Monoclinic GeWSe4 from first principles

GeWSe4 was modelled from SnMoS4 (P2/m; itself made from SnS2 by substitution) by replacing S by Se, then replacing Mo by W, then replacing Sn by Ge.

Structure relaxed by rev-vdW-DF2 in the program VASP.

Computing times, on virtual CPUs of a shared server
Method | k-points | One run
rev-vdW-DF2 (VASP) | 7×11×6 | 2.4 min on 2 CPUs
One run is the wall time to compute the 6-atom cell from scratch, at fixed geometry with those k-points, plus any analysis of its bands, orbitals and charges, which differs between methods.

A machine-learned potential finds that this structure, once disturbed, distorts and gains at least 29 meV per atom. The density of states is a broadened average over interpolated bands, and can be 20% or more from the value at the Fermi level itself.

Method | Formation energy (eV/atom) | Volume per atom (Å³) | Density of states at E_F (states/eV per atom)
rev-vdW-DF2 | −0.236 | 22.47 | 0.40

It has no band gap in rev-vdW-DF2, and the states at the Fermi level are mainly W d and Se p. Local-orbital vdW-DF in the program SIESTA disagrees on the volume per atom, giving 26.02 Å³.

The crystal is monoclinic (P2/m). Its primitive cell in POSCAR format:
GeWSe4
1.0
5.8102 0 0.1171
0 3.5106 0
0.0949 0 6.6123
Se W Ge
4 1 1
Direct
0.7429 0.5 0.811
0.2571 0.5 0.189
0.7408 0 0.3396
0.2592 0 0.6604
0 0.5 0.5
0 0 0